Trigonal Cd2Sb2Te5 from first principles

The starting structure is that of Ge2Sb2Te5 (P-3m1), with Ge replaced by Cd.

PBE+D3(BJ): plane-wave DFT (GPAW), gave the structure
PET-OMat-S+D3(BJ): machine-learned potential, relaxed for itself

Computing times, on virtual CPUs of a shared server
Method | k-points | One run
PBE+D3(BJ) (GPAW) | 7×7×2 | 1.8 min on 2 CPUs
r2SCAN+rVV10 (VASP) | 7×7×2 | not given
HSE06 (VASP) | 4×4×1 | not given
PET-OMat-S+D3(BJ) | n/a | under 1 s on 1 CPU
One run is the wall time to compute the 9-atom cell from scratch, at fixed geometry with those k-points, plus any analysis of its bands, orbitals and charges, which differs between methods.

The crystal is trigonal (P-3m1). Its primitive cell in JSON:
{"lattice_angstrom": [[2.1409, 3.7082, 0.0], [2.1409, -3.7082, 0.0], [0.0, 0.0, -16.6312]], "species": ["Cd", "Cd", "Sb", "Sb", "Te", "Te", "Te", "Te", "Te"], "fractional": [[0.3333, 0.6667, 0.8968], [0.6667, 0.3333, 0.1032], [0.0, 0.0, 0.6783], [0.0, 0.0, 0.3217], [0.0, 0.0, 0.0], [0.6667, 0.3333, 0.7957], [0.3333, 0.6667, 0.2043], [0.3333, 0.6667, 0.5767], [0.6667, 0.3333, 0.4233]]}

Cd has 6 Te at 2.99 to 3.01 Å; Sb has 6 Te at 2.99 to 3.15 Å.

Property | PBE+D3(BJ) | PET-OMat-S+D3(BJ)
Formation energy (eV/atom) | −0.201 | −0.208
Volume per atom (Å³) | 29.34 | 29.49
Bulk modulus (GPa) | n/a | 45

It has no band gap in PBE+D3(BJ).

At 0 K, PET-OMat-S+D3(BJ) finds no imaginary vibration in a supercell of 36 atoms.